Relaxed structures: ScGaAl2N4

In ScGaAl2N4, one Al atom in 8 was replaced by Ge or Pb. All runs used one cell of 32 atoms, in which the atoms and the lattice relaxed.

Ge substituting for Al in ScGaAl2N4 (P-42m), 1 in 8, relaxed in PBEsol (VASP):
{"group": "I222", "cell": {"a": 9.012, "b": 9.051, "c": 9.169}, "sites": [["Al", "2b", 0, 0.5, 0.5], ["Al", "2c", 0, 0, 0.5], ["Al", "2d", 0, 0.5, 0], ["Al", "8k", 0.2491, 0.2488, 0.4981], ["Ga", "8k", 0.2486, 0.4981, 0.2483], ["Ge", "2a", 0, 0, 0], ["N", "8k", 0.1278, 0.12, 0.1144], ["N", "8k", 0.1287, 0.3788, 0.8842], ["N", "8k", 0.1291, 0.1217, 0.6153], ["N", "8k", 0.1292, 0.3792, 0.3847], ["Sc", "8k", 0.0006, 0.2512, 0.7485]]}

Pb substituting for Al in ScGaAl2N4 (P-42m), 1 in 8, spin-polarized, relaxed in PBEsol (VASP):
{"group": "I222", "cell": {"a": 9.131, "b": 9.169, "c": 9.224}, "sites": [["Al", "2a", 0, 0, 0], ["Al", "2c", 0, 0, 0.5], ["Al", "2d", 0, 0.5, 0], ["Al", "8k", 0.2436, 0.2565, 0.0007], ["Ga", "8k", 0.0004, 0.2437, 0.2429], ["N", "8k", 0.1168, 0.3744, 0.1165], ["N", "8k", 0.1204, 0.1286, 0.3854], ["N", "8k", 0.1223, 0.1264, 0.8894], ["N", "8k", 0.1419, 0.3467, 0.6377], ["Pb", "2b", 0, 0.5, 0.5], ["Sc", "8k", 0.2463, 0.0016, 0.747]]}
